Relaxed structures: V2CrS6

Sheets with different numbers of layers were taken from layered V2CrS6, stacked as in the bulk. Each sheet stands free in vacuum, and its atoms and in-plane lattice relaxed.

V2CrS6 (C2/m), spin-polarized, relaxed in r2SCAN+D3(BJ):
{"group": "C2/m", "cell": {"a": 15.025, "b": 3.257, "c": 6.977, "beta": 108.19}, "sites": [["Cr", "2a", 0, 0, 0], ["S", "4i", 0.0039, 0.5, 0.2453], ["S", "4i", 0.1648, 0, 0.094], ["S", "4i", 0.168, 0, 0.5828], ["V", "4i", 0.1681, 0.5, 0.3412]]}

V2CrS6 (C2/m), spin-polarized, relaxed in rVV10:
{"group": "C2/m", "cell": {"a": 15.132, "b": 3.257, "c": 7.009, "beta": 110.12}, "sites": [["Cr", "2a", 0, 0, 0], ["S", "4i", 0.0019, 0.5, 0.7556], ["S", "4i", 0.1648, 0, 0.0833], ["S", "4i", 0.1701, 0, 0.5772], ["V", "4i", 0.1583, 0.5, 0.3234]]}

A sheet of V2CrS6 (C2/m), 1 layer, spin-polarized, relaxed in r2SCAN+D3(BJ):
9
Lattice="8.6725 0.0289 0 -0.6235 3.2 0 0 0 15.9575" pbc="T T F"
S 3.739 0.729 6.535
S 0.632 1.784 6.576
S 6.174 2.864 6.602
V 2.499 2.148 7.929
Cr 0 0 7.979
V 5.55 1.081 8.029
S 1.875 0.365 9.356
S 7.417 1.445 9.381
S 4.31 2.5 9.423

A sheet of V2CrS6 (C2/m), 1 layer, spin-polarized, relaxed in rVV10:
9
Lattice="8.5036 -0.0006 0 -0.6222 3.1935 0 0 0 15.9575" pbc="T T F"
S 0.56 1.766 6.5
S 6.072 2.84 6.507
S 3.645 0.71 6.559
V 2.32 2.109 7.94
Cr 0 0 7.979
V 5.561 1.083 8.017
S 4.236 2.483 9.398
S 1.809 0.353 9.45
S 7.322 1.427 9.457

A sheet of V2CrS6 (C2/m), 2 layers, spin-polarized, relaxed in r2SCAN+D3(BJ) (doubtful: the cells may differ in a second way, such as a distortion that only some of them made, so their differences needn't come from the stated change):
18
Lattice="8.6848 0.0297 0 -0.6241 3.2031 0 0 0 21.9138" pbc="T T F"
S 0.698 1.798 6.545
S 3.779 0.736 6.594
S 6.25 2.88 6.712
Cr 0.118 0.023 8.017
V 2.419 2.134 7.966
V 5.491 1.07 8.087
S 7.489 1.459 9.348
S 1.935 0.377 9.433
S 4.34 2.508 9.476
S 0.019 0.004 12.437
S 2.424 2.135 12.481
S 5.554 1.082 12.566
V 7.553 1.471 13.826
V 1.939 0.378 13.947
Cr 4.241 2.489 13.897
S 6.169 2.864 15.202
S 0.579 1.775 15.32
S 3.661 0.713 15.368

A sheet of V2CrS6 (C2/m), 2 layers, spin-polarized, relaxed in rVV10:
18
Lattice="8.507 -0.0011 0 -0.6226 3.1957 0 0 0 21.9138" pbc="T T F"
S 3.651 0.711 6.549
S 0.563 1.768 6.493
S 6.077 2.843 6.5
V 2.323 2.111 7.934
Cr 0.004 0.001 7.973
V 5.567 1.085 8.012
S 1.815 0.354 9.437
S 7.328 1.428 9.448
S 4.242 2.485 9.387
S 0.018 0.004 12.527
S 5.439 1.06 12.466
S 2.446 2.135 12.476
V 7.2 1.403 13.902
Cr 4.257 2.488 13.941
V 1.937 0.377 13.98
S 3.698 0.72 15.42
S 0.609 1.777 15.365
S 6.067 2.841 15.414
